Relaxed structures from a DFT study of C on O's site in LiNbO3 (R3c)

They can include metastable forms and reference structures, such as a clean host or a free molecule. Learned potentials proposed many of the starting structures, and made any amorphous part.

A periodic cell (CLi38Nb38O113, charge -1, atomic moments summing to 0.6 μB), relaxed in r2SCAN:
190
Lattice="7.7065 10.3818 4.6279 12.8441 -1.4831 -4.6279 -5.1376 11.8649 -4.6279" pbc="T T T"
O 8.417 8.942 -7.741
O 6.125 10.466 -7.714
O 8.613 11.676 -7.718
Li 7.774 13.343 -7
Li 5.146 8.885 -6.93
Li 10.272 8.902 -6.94
Nb 7.694 10.372 -6.252
Nb 10.272 5.937 -6.241
Nb 2.566 10.382 -6.241
Nb 10.284 14.845 -6.225
O 12.164 3.025 -5.358
O 9.281 4.57 -5.364
O 6.807 5.753 -5.364
O 11.949 5.757 -5.362
O 4.435 7.461 -5.361
O 9.583 7.468 -5.363
O 1.576 9.023 -5.365
O 6.681 8.973 -5.353
O 11.853 9.013 -5.365
O -0.892 10.209 -5.372
O 9.393 10.189 -5.353
O 1.883 11.931 -5.367
O 12.157 11.918 -5.366
C 6.976 11.994 -5.401
O 4.137 13.482 -5.355
O 11.978 14.669 -5.37
O 9.602 16.411 -5.378
O 11.858 17.929 -5.363
O 4.22 10.199 -5.343
O 9.346 13.536 -5.291
O 6.808 14.711 -5.344
Li 10.278 2.971 -4.614
Li 2.566 7.42 -4.618
Li 7.698 7.413 -4.624
Li 12.839 7.419 -4.621
Li 0.001 11.859 -4.623
Li 10.25 11.867 -4.632
Li 7.725 16.325 -4.605
Li 12.843 16.324 -4.618
Li 5.033 11.857 -4.542
Nb 10.284 -0.007 -3.915
Nb 7.71 4.45 -3.924
Nb 12.852 4.458 -3.928
Nb -0.01 8.875 -3.943
Nb 5.164 8.9 -3.933
Nb 10.26 8.917 -3.934
Nb 7.641 13.298 -3.924
Nb 12.835 13.35 -3.93
Nb -2.558 13.354 -3.93
Nb 2.557 13.357 -3.924
Nb 10.265 17.811 -3.926
Nb 15.415 17.788 -3.934
O 5.826 1.545 -3.053
O 3.562 3.086 -3.055
O 8.703 3.089 -3.053
O 6.03 4.276 -3.05
O 11.173 4.271 -3.054
O 8.392 5.994 -3.052
O 13.53 5.999 -3.053
O 0.992 7.531 -3.051
O 11.267 7.545 -3.056
O -1.684 8.718 -3.054
O 3.461 8.708 -3.056
O 13.734 8.727 -3.053
O 0.673 10.431 -3.057
O -1.574 11.983 -3.056
O 0.881 13.177 -3.054
O 13.525 14.885 -3.05
O 8.361 14.979 -3.07
O 0.991 16.434 -3.055
O 11.26 16.445 -3.055
O 16.405 16.423 -3.055
O 3.453 17.626 -3.055
O 13.734 17.614 -3.055
O 10.967 19.354 -3.055
O 8.603 -0.17 -3.047
O 10.978 1.535 -3.035
O 13.851 3.099 -3.048
O 3.257 5.982 -3.044
O 6.126 7.527 -3.036
O 8.591 8.724 -3.046
O 5.802 10.44 -3.022
O 10.96 10.442 -3.041
O 16.094 10.444 -3.042
O 3.544 11.994 -3.038
O 8.682 11.977 -3.038
O 13.836 11.991 -3.049
O 11.163 13.173 -3.047
O 16.3 13.181 -3.033
O -1.881 14.902 -3.048
O 3.249 14.895 -3.05
O 6.1 16.457 -3.031
O 8.599 17.662 -3.05
O 5.993 13.216 -2.947
Li 7.711 1.49 -2.305
Li 0.004 5.935 -2.306
Li 5.139 5.932 -2.303
Li 10.279 5.939 -2.314
Li 15.413 5.943 -2.306
Li 2.565 10.375 -2.317
Li 7.693 10.383 -2.301
Li 12.844 10.389 -2.309
Li -0.003 14.837 -2.306
Li 10.244 14.839 -2.336
Li 15.404 14.835 -2.302
Li 5.12 14.855 -2.276
Li 7.698 19.283 -2.303
Nb 0.007 2.971 -1.61
Nb 5.136 2.973 -1.616
Nb 10.289 2.97 -1.599
Nb 2.577 7.431 -1.62
Nb 7.705 7.419 -1.611
Nb 12.837 7.425 -1.617
Nb 17.982 7.422 -1.612
Nb -0.004 11.855 -1.618
Nb 5.132 11.888 -1.591
Nb 10.271 11.87 -1.611
Nb 15.417 11.87 -1.606
Nb 2.562 16.314 -1.614
Nb 7.723 16.274 -1.641
Nb 12.837 16.317 -1.614
Nb 5.138 20.759 -1.615
O 1.894 0.062 -0.754
O 4.148 19.386 -0.753
O 4.151 1.6 -0.746
O 1.686 2.8 -0.74
O 6.811 2.799 -0.737
O 4.452 4.513 -0.74
O 9.584 4.52 -0.745
O 1.577 6.062 -0.74
O 6.72 6.051 -0.738
O 11.854 6.059 -0.736
O 4.251 7.244 -0.739
O 9.383 7.25 -0.742
O 14.518 7.258 -0.742
O 1.879 8.96 -0.736
O 7.02 8.96 -0.731
O 12.156 8.966 -0.739
O 17.299 8.969 -0.74
O 4.13 10.504 -0.729
O 9.282 10.506 -0.729
O 14.418 10.505 -0.736
O 19.564 10.508 -0.733
O 1.672 11.691 -0.737
O 6.805 11.691 -0.715
O 11.948 11.694 -0.734
O 17.091 11.692 -0.726
O 4.422 13.406 -0.693
O 9.579 13.407 -0.739
O 14.726 13.408 -0.73
O 1.578 14.949 -0.736
O 11.847 14.947 -0.741
O 6.704 14.96 -0.715
O 4.237 16.137 -0.73
O 9.389 16.139 -0.729
O 1.874 17.855 -0.748
O 7.039 17.86 -0.749
O 1.679 20.583 -0.75
Li 2.573 4.463 0.012
Li 7.708 4.454 0.005
Li 5.134 8.908 0.005
Li 10.275 8.905 0.005
Li 15.416 8.909 0.005
Li 2.552 13.352 0.022
Li 7.7 13.354 0.013
Li 12.842 13.353 0.005
Li 5.154 17.792 -0.008
Li 2.581 22.24 -0.005
Nb 5.139 5.941 0.702
Nb 10.269 5.939 0.698
Nb 2.57 10.388 0.701
Nb 7.706 10.384 0.707
Nb 12.843 10.386 0.702
Nb 5.133 14.835 0.713
Nb 10.275 14.837 0.697
O 3.469 5.781 1.568
O 5.827 7.484 1.572
O 10.96 7.486 1.564
O 3.56 9.021 1.577
O 8.694 9.017 1.577
O 13.832 9.021 1.575
O 6.027 10.214 1.579
O 11.166 10.208 1.572
O 8.394 11.924 1.584
O 6.127 13.473 1.589
O 8.598 14.655 1.577
O 5.826 16.374 1.584
Li 7.704 7.417 2.317
Li 5.137 11.871 2.33
Li 10.279 11.865 2.318

A periodic cell (CLi38Nb38O113, charge +1, atomic moments summing to 0.7 μB), relaxed in r2SCAN:
190
Lattice="7.7065 10.3818 4.6279 12.8441 -1.4831 -4.6279 -5.1376 11.8649 -4.6279" pbc="T T T"
O 8.635 11.609 -7.919
O 8.462 8.964 -7.684
O 6.136 10.597 -7.585
Li 10.333 8.875 -6.926
Li 5.158 8.961 -6.901
Nb 7.839 10.397 -6.358
Nb 10.267 14.87 -6.363
Nb 10.267 5.922 -6.247
Nb 2.546 10.391 -6.239
C 8.068 12.376 -5.553
O 9.125 13.226 -5.559
O 12.168 3.009 -5.351
O 9.287 4.56 -5.358
O 11.959 5.741 -5.368
O 6.824 5.768 -5.376
O 4.501 7.52 -5.368
O 1.585 9.016 -5.36
O 11.894 8.986 -5.351
O 9.496 10.13 -5.391
O -0.872 10.193 -5.376
O 4.225 10.236 -5.357
O 1.878 11.937 -5.363
O 12.164 11.894 -5.351
O 4.144 13.466 -5.352
O 11.852 14.58 -5.366
O 9.582 16.309 -5.358
O 11.848 17.907 -5.373
O 9.594 7.442 -5.347
O 6.743 9.221 -5.312
O 6.775 14.676 -5.247
Li 10.279 2.957 -4.606
Li 2.603 7.438 -4.615
Li 12.854 7.409 -4.616
Li 7.696 7.464 -4.636
Li 0.023 11.841 -4.633
Li 10.348 11.758 -4.557
Li 7.723 16.326 -4.595
Li 12.813 16.296 -4.625
Li 4.9 11.86 -4.478
Nb -2.468 13.317 -4.006
Nb 10.243 0.004 -3.928
Nb 7.722 4.45 -3.926
Nb 12.828 4.484 -3.946
Nb 0.004 8.895 -3.926
Nb 5.152 8.941 -3.929
Nb 10.281 8.891 -3.927
Nb 12.826 13.341 -3.922
Nb 2.537 13.368 -3.914
Nb 10.275 17.817 -3.92
Nb 15.423 17.799 -3.937
Nb 7.607 13.415 -3.736
O 8.58 -0.161 -3.05
Li 12.854 1.429 -3.057
O 5.835 1.554 -3.061
O 10.943 1.565 -3.055
O 3.564 3.096 -3.059
O 13.829 3.066 -3.103
O 6.025 4.286 -3.056
O 11.284 7.514 -3.052
O 6.145 7.57 -3.065
O 0.696 10.439 -3.055
O 5.8 10.512 -3.051
O -1.546 11.957 -3.067
O 11.132 13.153 -3.069
O -1.859 14.876 -3.102
O 13.502 14.901 -3.069
O 8.483 14.981 -3.067
O 16.41 16.435 -3.051
O 11.289 16.459 -3.058
O 8.691 3.101 -3.036
O 11.183 4.269 -3.028
O 3.267 6.006 -3.045
O 8.383 5.995 -3.039
O 13.55 5.983 -3.049
O 1.004 7.541 -3.047
O -1.668 8.712 -3.044
O 3.48 8.737 -3.044
O 8.606 8.724 -3.041
O 13.73 8.721 -3.04
O 10.944 10.441 -3.039
O 16.095 10.441 -3.039
O 3.516 11.993 -3.031
O 8.639 12.012 -2.964
O 13.829 11.991 -3.048
O 0.873 13.185 -3.044
O 5.894 13.194 -3.036
O 16.301 13.179 -3.048
O 3.23 14.908 -3.039
O 0.97 16.445 -3.036
O 6.127 16.434 -3.034
O 3.449 17.62 -3.048
O 8.6 17.647 -3.048
O 13.768 17.663 -3.029
O 10.969 19.348 -3.049
Li 7.711 1.499 -2.297
Li 0.008 5.94 -2.32
Li 10.271 5.927 -2.302
Li 5.141 5.96 -2.331
Li 15.417 5.957 -2.298
Li 2.561 10.374 -2.306
Li 7.69 10.384 -2.301
Li 12.835 10.381 -2.307
Li -0.015 14.821 -2.295
Li 15.395 14.832 -2.316
Li 5.087 14.865 -2.273
Li 10.31 14.856 -2.32
Li 7.708 19.282 -2.318
Nb 0.01 2.972 -1.644
Nb 5.156 2.997 -1.643
Nb 10.303 2.955 -1.584
Nb 2.567 7.428 -1.61
Nb 7.719 7.43 -1.62
Nb 12.829 7.41 -1.608
Nb 17.984 7.414 -1.6
Nb 0.014 11.84 -1.601
Nb 5.099 11.853 -1.558
Nb 10.266 11.873 -1.592
Nb 15.409 11.875 -1.611
Nb 2.563 16.325 -1.603
Nb 7.73 16.32 -1.602
Nb 12.855 16.338 -1.615
Nb 5.166 20.733 -1.642
O 1.938 0.059 -0.833
O 4.176 1.584 -0.791
O 1.681 2.799 -0.772
O 6.723 14.944 -0.753
O 6.814 2.805 -0.737
O 4.447 4.511 -0.735
O 9.587 4.514 -0.737
O 11.849 6.043 -0.731
O 1.582 6.059 -0.742
O 6.701 6.061 -0.725
O 4.239 7.241 -0.713
O 9.377 7.244 -0.736
O 14.525 7.214 -0.745
O 1.882 8.961 -0.727
O 7.012 8.966 -0.744
O 12.168 8.956 -0.742
O 17.308 8.956 -0.706
O 4.134 10.472 -0.717
O 9.274 10.504 -0.727
O 14.42 10.502 -0.746
O 19.562 10.534 -0.716
O 1.693 11.691 -0.731
O 6.784 11.703 -0.717
O 11.952 11.698 -0.735
O 17.085 11.695 -0.734
O 4.419 13.414 -0.716
O 9.599 13.424 -0.724
O 14.723 13.417 -0.739
O 1.545 14.976 -0.732
O 11.855 14.98 -0.739
O 4.239 16.141 -0.736
O 9.399 16.168 -0.718
O 1.876 17.871 -0.719
O 7.027 17.86 -0.733
O 4.149 19.398 -0.742
O 1.683 20.607 -0.72
Li 2.558 4.44 -0.077
Li 7.718 4.455 0
Li 5.131 8.895 0.021
Li 10.284 8.901 -0.005
Li 15.397 8.893 -0.003
Li 2.549 13.362 0.013
Li 7.711 13.351 0.016
Li 12.841 13.365 -0.01
Li 5.148 17.799 0.001
Nb 5.169 5.937 0.675
Nb 10.272 5.908 0.702
Nb 2.557 10.383 0.723
Nb 7.704 10.367 0.705
Nb 12.856 10.394 0.696
Nb 5.133 14.828 0.703
Nb 10.282 14.851 0.703
O 11.176 10.188 1.541
O 3.444 5.731 1.614
O 5.812 7.465 1.591
O 10.967 7.466 1.555
O 3.562 9.027 1.6
O 8.69 9.005 1.569
O 13.841 9.019 1.571
O 6.027 10.196 1.593
O 8.386 11.92 1.563
O 6.126 13.464 1.566
O 8.595 14.672 1.565
O 5.826 16.367 1.575
Li 7.713 7.417 2.32
Li 10.282 11.849 2.268
Li 5.138 11.87 2.32
Li 7.78 10.423 4.513

A periodic cell (CLi38Nb38O113, charge +3, atomic moments summing to 0.7 μB), relaxed in r2SCAN:
190
Lattice="7.7065 10.3818 4.6279 12.8441 -1.4831 -4.6279 -5.1376 11.8649 -4.6279" pbc="T T T"
O 8.409 8.894 -7.669
O 6.146 10.568 -7.588
O 8.578 11.682 -7.597
Li 7.732 13.421 -7.189
Li 5.169 8.895 -7.056
Li 10.307 8.894 -6.946
Nb 7.752 10.234 -6.266
Nb 10.277 5.935 -6.231
Nb 2.569 10.364 -6.23
Nb 10.243 14.838 -6.247
O 6.677 8.845 -5.509
O 12.171 3.033 -5.361
O 9.286 4.575 -5.357
O 6.798 5.742 -5.371
O 11.962 5.77 -5.361
O 4.391 7.405 -5.366
O 1.577 9.01 -5.35
O -0.895 10.208 -5.351
O 4.266 10.19 -5.373
O 9.468 10.162 -5.439
O 12.15 11.92 -5.374
O 9.177 13.426 -5.383
O 4.143 13.473 -5.381
O 6.791 14.671 -5.404
O 11.833 17.92 -5.369
O 9.598 7.471 -5.346
O 11.897 9.014 -5.338
O 1.901 11.906 -5.349
O 11.896 14.636 -5.345
O 9.558 16.356 -5.346
Li 10.29 2.978 -4.675
Li 10.26 11.844 -4.725
Li 12.814 16.304 -4.675
Li 7.685 16.479 -4.653
Li 2.489 7.372 -4.623
Li 7.733 7.388 -4.619
Li 12.876 7.424 -4.617
Li -0.01 11.871 -4.622
Li 4.91 11.867 -4.624
C 7.186 11.059 -4.231
Nb 5.084 8.703 -4.118
Nb 7.668 4.48 -3.957
Nb 12.784 13.273 -3.959
Nb 7.627 13.635 -4.034
Nb 10.266 0.01 -3.914
Nb 12.836 4.488 -3.934
Nb -0.001 8.923 -3.908
Nb 10.268 8.898 -3.932
Nb -2.594 13.331 -3.894
Nb 2.55 13.359 -3.924
Nb 15.402 17.742 -3.948
Nb 10.271 17.802 -3.918
O 8.15 11.679 -3.49
O 6.209 10.528 -3.444
O 8.678 3.072 -3.068
O 13.845 3.116 -3.069
O 11.165 4.289 -3.051
O 3.247 5.988 -3.06
O 1.02 7.562 -3.056
O 6.149 7.559 -3.058
O 13.779 8.725 -3.055
O 3.632 11.971 -3.101
O 11.052 13.116 -3.093
O 6.01 13.239 -3.089
O 13.496 14.849 -3.057
O 6.166 16.443 -3.073
O 16.417 16.41 -3.054
O 13.725 17.582 -3.069
O 8.591 -0.183 -3.045
O 5.822 1.524 -3.017
O 10.971 1.549 -3.041
O 3.563 3.089 -3.036
O 6.029 4.266 -3.044
O 8.382 5.985 -3.05
O 13.534 6.012 -3.043
O 11.289 7.571 -3.047
O -1.666 8.731 -3.028
O 8.612 8.705 -3.04
O 3.542 8.76 -3.033
O 0.707 10.462 -3.043
O 10.884 10.49 -3.047
O 16.099 10.456 -3.049
O -1.564 11.984 -3.047
O 13.792 11.983 -3.029
O 0.901 13.177 -3.04
O 16.304 13.167 -3.047
O -1.915 14.876 -3.027
O 3.251 14.88 -3.031
O 8.443 14.906 -3.001
O 0.99 16.43 -3.043
O 11.253 16.417 -3.048
O 3.466 17.606 -3.033
O 8.597 17.625 -3.03
O 10.974 19.326 -3.041
Li 7.673 1.455 -2.308
Li 0.024 5.947 -2.304
Li 5.127 5.922 -2.278
Li 10.296 5.97 -2.308
Li 15.421 5.951 -2.314
Li 12.878 10.337 -2.319
Li 2.626 10.394 -2.328
Li -0.025 14.83 -2.323
Li 10.276 14.816 -2.269
Li 15.43 14.797 -2.336
Li 5.128 14.906 -2.303
Li 7.696 19.281 -2.289
Li 7.785 10.261 -2.08
Nb 10.139 3.001 -1.701
Nb 12.851 16.198 -1.701
Nb -0.004 2.968 -1.601
Nb 5.118 2.955 -1.588
Nb 2.582 7.423 -1.611
Nb 7.702 7.397 -1.596
Nb 12.855 7.444 -1.613
Nb 17.985 7.411 -1.609
Nb 0.025 11.834 -1.611
Nb 15.422 11.858 -1.599
Nb 5.137 11.967 -1.613
Nb 2.555 16.29 -1.603
Nb 7.681 16.363 -1.572
Nb 5.132 20.771 -1.599
Nb 10.408 11.858 -1.549
O 12.172 9.007 -0.751
O 4.197 10.527 -0.803
O 9.279 10.535 -0.777
O 6.825 11.683 -0.782
O 9.575 13.39 -0.78
O 1.871 0.054 -0.708
O 4.131 1.609 -0.709
O 1.661 2.776 -0.709
O 6.818 2.772 -0.722
O 4.454 4.501 -0.718
O 9.583 4.511 -0.73
O 6.709 6.046 -0.725
O 1.585 6.077 -0.735
O 11.832 6.101 -0.744
O 4.255 7.223 -0.732
O 9.379 7.237 -0.723
O 14.519 7.237 -0.721
O 1.918 8.979 -0.749
O 7.032 8.964 -0.744
O 17.318 8.954 -0.713
O 14.426 10.508 -0.713
O 19.556 10.507 -0.719
O 1.703 11.716 -0.737
O 12.006 11.742 -0.669
O 17.09 11.695 -0.718
O 4.438 13.415 -0.711
O 14.729 13.41 -0.743
O 11.843 14.92 -0.747
O 1.539 14.951 -0.71
O 6.691 14.967 -0.741
O 4.232 16.125 -0.723
O 9.362 16.124 -0.722
O 1.873 17.84 -0.737
O 6.999 17.879 -0.704
O 4.135 19.399 -0.746
O 1.669 20.583 -0.715
Li 2.554 4.446 0
Li 7.687 4.453 0.03
Li 5.149 8.906 -0.027
Li 10.275 8.916 0.003
Li 15.436 8.893 -0.006
Li 20.533 8.9 -0.005
Li 2.557 13.366 0.041
Li 7.706 13.354 -0.011
Li 5.12 17.811 0.013
Li 12.881 13.366 0.08
Nb 5.129 5.933 0.72
Nb 10.267 5.956 0.717
Nb 12.876 10.345 0.749
Nb 2.599 10.391 0.682
Nb 7.704 10.402 0.718
Nb 10.263 14.824 0.71
Nb 5.15 14.861 0.737
O 3.458 5.743 1.614
O 5.828 7.468 1.59
O 10.96 7.478 1.594
O 3.591 9.035 1.56
O 8.712 9.04 1.568
O 13.845 8.978 1.601
O 6.039 10.214 1.586
O 11.179 10.205 1.591
O 8.395 11.938 1.577
O 6.126 13.472 1.581
O 8.599 14.65 1.582
O 5.847 16.384 1.596
Li 7.718 7.419 2.302
Li 5.142 11.867 2.322
Li 10.273 11.868 2.337

A periodic cell (CLi16Nb16O47, charge +4), relaxed in r2SCAN:
80
Lattice="-5.1376 -8.8986 0 -10.2753 0 0 -5.1376 -2.9662 -9.2559" pbc="T T T"
Li -7.765 -7.411 -9.18
Li -10.429 -3.036 -9.167
Nb -13.195 -10.355 -8.967
Nb -17.95 -10.336 -8.52
Nb -15.407 -6.011 -8.532
Nb -10.223 -5.924 -8.54
O -14.557 -10.54 -7.677
O -9.2 -7.264 -7.662
O -11.843 -2.828 -7.661
O -9.357 -10.567 -7.624
O -17.28 -8.812 -7.62
O -14.361 -7.317 -7.64
O -11.905 -6.338 -7.643
O -6.753 -6.064 -7.571
O -14.619 -4.414 -7.636
O -9.63 -4.388 -7.625
O -6.827 -2.699 -7.588
O -12.046 -9.442 -7.235
Li -12.629 -4.542 -7.071
Li -15.407 -8.899 -6.872
Li -10.063 -8.8 -6.929
C -11.64 -10.587 -6.81
Li -7.754 -4.452 -6.848
Nb -4.884 -3.16 -6.312
Nb -7.69 -7.383 -6.198
Nb -10.295 -2.922 -6.192
Nb -12.865 -7.363 -6.122
O -11.3 -4.324 -5.359
O -16.116 -10.301 -5.314
O -13.867 -8.76 -5.316
O -8.787 -8.764 -5.346
O -11.169 -7.674 -5.291
O -16.326 -7.571 -5.275
O -13.537 -5.852 -5.29
O -8.355 -5.836 -5.322
O -6.087 -4.191 -5.318
O -8.606 -3.108 -5.334
O -13.669 -3.044 -5.216
Li -10.252 -5.86 -4.745
Li -7.706 -10.259 -4.613
Li -5.177 -5.906 -4.513
Li -7.91 -1.457 -4.426
Nb -15.415 -8.865 -3.89
Nb -12.822 -4.403 -3.884
Nb -7.708 -4.378 -3.886
Nb -10.172 -8.737 -3.783
O -11.9 -9.082 -3.061
O -4.154 -1.355 -3.078
O -6.829 -9.09 -2.998
O -14.766 -7.342 -2.972
O -11.833 -5.838 -3.029
O -6.667 -5.728 -3.042
O -9.385 -4.586 -3.011
O -4.186 -4.619 -2.997
O -7.017 -2.846 -3.025
O -9.256 -1.322 -3.029
O -9.467 -7.284 -2.902
O -12.081 -2.922 -2.936
Li -7.548 -7.356 -2.636
Li -12.892 -7.435 -2.294
Li -10.163 -2.9 -2.309
Li -5.153 -2.941 -2.309
Nb -10.407 -5.826 -1.653
Nb -5.139 -5.901 -1.559
Nb -2.51 -1.562 -1.633
Nb -7.693 -1.43 -1.585
O -8.541 -8.864 -0.738
O -13.482 -8.766 -0.734
O -11.213 -7.238 -0.693
O -6.221 -7.239 -0.661
O -13.748 -6.092 -0.674
O -8.63 -5.879 -0.66
O -5.82 -4.367 -0.713
O -11.017 -4.32 -0.675
O -8.763 -2.762 -0.716
O -3.573 -2.834 -0.718
O -6.069 -1.682 -0.644
O -11.229 -1.574 -0.594
Li -15.374 -8.813 -0.163
Li -7.673 -4.224 -0.098

A periodic cell (CLi16Nb16O47, charge +4), relaxed in r2SCAN:
80
Lattice="-5.1376 -8.8986 0 -10.2753 0 0 -5.1376 -2.9662 -9.2559" pbc="T T T"
Nb -12.926 -10.282 -8.605
Nb -15.429 -6.029 -8.574
Nb -10.274 -5.892 -8.571
Nb -17.997 -10.377 -8.525
O -14.554 -10.56 -7.693
O -9.23 -7.232 -7.711
O -11.951 -6.177 -7.687
O -6.848 -2.901 -7.679
O -9.454 -10.585 -7.647
O -12.143 -8.92 -7.562
O -17.333 -8.836 -7.64
O -14.437 -7.35 -7.639
O -6.775 -6.067 -7.624
O -14.596 -4.48 -7.615
O -9.655 -4.365 -7.649
O -11.908 -2.835 -7.634
Li -10.216 -8.82 -7.262
Li -12.713 -4.514 -6.983
Li -15.48 -8.941 -6.9
Li -7.867 -4.502 -6.887
Nb -5.313 -3.187 -6.638
Nb -12.944 -7.375 -6.262
Nb -7.715 -7.403 -6.236
Nb -10.295 -2.928 -6.242
O -16.059 -10.26 -5.375
O -8.779 -8.777 -5.364
O -8.405 -5.863 -5.36
O -6.162 -4.282 -5.358
O -13.821 -8.746 -5.295
O -16.338 -7.578 -5.325
O -11.164 -7.516 -5.349
O -13.514 -5.834 -5.341
O -11.378 -4.244 -5.335
O -8.646 -3.158 -5.337
O -13.838 -3.008 -5.185
C -4.529 -2.233 -4.78
Li -10.257 -5.726 -4.739
Li -17.783 -10.217 -4.62
Li -5.152 -5.891 -4.583
Li -7.938 -1.518 -4.471
Nb -10.333 -8.555 -4.007
Nb -15.418 -8.852 -3.911
Nb -7.729 -4.463 -3.896
Nb -12.786 -4.5 -3.824
O -4.435 -1.654 -3.633
O -11.896 -9.132 -3.141
O -6.885 -9.145 -3.076
O -14.75 -7.348 -3.003
O -11.843 -5.886 -2.99
O -6.725 -5.808 -3.037
O -9.432 -4.658 -3.045
O -4.242 -4.63 -3.048
O -12.171 -2.916 -2.97
O -7.07 -2.901 -3.043
O -9.299 -1.321 -3.017
O -9.529 -7.347 -2.919
Li -10.217 -2.962 -2.417
Li -7.628 -7.451 -2.313
Li -12.888 -7.448 -2.251
Li -5.217 -3.053 -2.214
Nb -10.299 -5.892 -1.552
Nb -5.147 -5.906 -1.602
Nb -7.701 -1.49 -1.601
Nb -2.441 -1.474 -1.533
O -13.476 -8.8 -0.766
O -8.41 -8.834 -0.796
O -3.592 -2.788 -0.791
O -6.018 -1.64 -0.75
O -6.175 -7.267 -0.723
O -11.261 -7.249 -0.675
O -13.779 -6.113 -0.681
O -8.608 -6.026 -0.664
O -5.824 -4.359 -0.739
O -11.015 -4.338 -0.707
O -8.713 -2.827 -0.711
O -11.119 -1.575 -0.609
Li -15.346 -8.782 -0.308
Li -10.273 -8.893 -0.013
Li -7.648 -4.357 -0.042
Li -2.66 -4.445 -0.002
